Trigonal La4Hg3Ga from first principles

This crystal was modelled from La4Zn3Ga (R-3m) by replacing Zn by Hg.

We optimised the atoms and lattice with plane-wave r2SCAN, keeping the symmetry. For comparison we relaxed it with the hybrid HSE06, PBEsol and r2SCAN+SOC.

Computing times, on virtual CPUs of a shared AMD EPYC server
Method | k-points | One run
r2SCAN | 8×8×8 | 1.7 min on 1 CPU
PBEsol | 8×8×8 | 65 s on 1 CPU
r2SCAN+SOC | 8×8×8 | 1.8 min on 2 CPUs
HSEsol+SOC | 7×7×7 | 4.4 min on 16 CPUs
HSE06 | 7×7×7 | 63 s on 12 CPUs
One run is the wall time to compute the 8-atom cell from scratch, at fixed geometry with those k-points, plus any analysis of its bands, orbitals and charges, which differs between methods.

HSE06 tends to make a metal's bands too wide and its moments too large, so a GGA is often nearer to measurement. The density of states is a broadened average over interpolated bands, and can be 20% or more from the value at the Fermi level itself.

The crystal is trigonal (R-3m). Its primitive cell in extended XYZ format, in Å:
8
Lattice="5.4727 0 0 -2.7363 -4.7395 0 0 3.1596 -8.958" pbc="T T T"
Hg 0 0 0
Hg 2.736 -1.58 -2.136
Hg 0 0 -6.822
Ga 2.736 1.58 -4.479
La 2.736 -1.58 -5.484
La 0 0 -3.474
La 2.736 1.58 -7.725
La 0 -3.16 -1.233

Property | r2SCAN | HSE06 | PBEsol | r2SCAN+SOC
Formation energy (eV/atom) | −0.583 | −0.590 | −0.542 | −0.639
Volume per atom (Å³) | 29.04 | 29.33 | 27.66 | 28.85
Bulk modulus (GPa) | n/a | n/a | 57 | n/a
Density of states at E_F (states/eV per atom) | 1.30 | 1.09 | 1.35 | 1.29
Shear modulus (GPa) | n/a | n/a | 16 | n/a
Debye temperature from elasticity (K) | n/a | n/a | 147 | n/a
Highest phonon at Γ (cm⁻¹) | 116 | 112 | 117 | n/a

It has no band gap in r2SCAN, and the states at the Fermi level are mainly La d. It has none in HSEsol+SOC or HSE06 either.

At 0 K, r2SCAN finds no imaginary vibration at the zone centre, though the machine-learned potential PET-OMAD-S finds almost no stiffness against one strain.